Crystal record: Si2SbTe2Se (Pm)

This crystal was derived from Ge2SbSe3 (P21/m) by replacing 66.7% of the Se by Te in an ordered pattern, then replacing Ge by Si.

How was it computed?
Structure relaxed by r2SCAN+rVV10 in our DFT code. Relaxed separately: rVV10 (our DFT code).

Computing times, on virtual CPUs of a shared AMD EPYC server
Method | k-points | One run
r2SCAN+rVV10 (our DFT code) | 4×8×3 | 72 s on 2 CPUs
r2SCAN+rVV10 (VASP) | 4×8×3 | not given
rVV10 (our DFT code) | 4×8×3 | 1.7 min on 1 CPU
HSE06 (our DFT code) | 4×8×3 | 2.2 min on 6 CPUs
One run is the wall time to compute the 12-atom cell from scratch, at fixed geometry with those k-points, plus any analysis of its bands, orbitals and charges, which differs between methods.

The density of states is a broadened average over interpolated bands, and can be 20% or more from the value at the Fermi level itself.

Where are the atoms?
The crystal is monoclinic (Pm). Its primitive cell in extended XYZ format, in Å:
12
Lattice="8.2917 0 -0.16 0 3.7812 0 -0.3318 0 10.3287" pbc="T T T"
Si 0.103 2.836 1.519
Si 7.65 0.945 8.784
Si 4.962 2.836 4.624
Si 2.959 0.945 5.482
Se 1.476 2.836 5.901
Se 6.903 0.945 0.565
Te 6.714 0.945 4.213
Te 1.124 2.836 9.585
Te 3.912 2.836 2.101
Te 4.024 0.945 8.063
Sb 6.002 2.836 7.307
Sb 1.929 0.945 2.868

What does the calculation predict?
Formation energy (eV/atom): r2SCAN+rVV10 gives 0.050, rVV10 gives 0.089
Volume per atom (Å³): r2SCAN+rVV10 gives 26.97, rVV10 gives 28.42
Density of states within 0.4 eV of E_F (states/eV per atom): r2SCAN+rVV10 gives 0.22, rVV10 gives 0.25
Highest phonon at Γ (cm⁻¹): rVV10 gives 292

It has no band gap in r2SCAN+rVV10. It has none in HSE06 either.

What is known of its stability?
At 0 K, rVV10 finds it unstable, with imaginary vibration at the zone centre (down to 31i cm⁻¹). In r2SCAN+rVV10 it is unstable against its elements.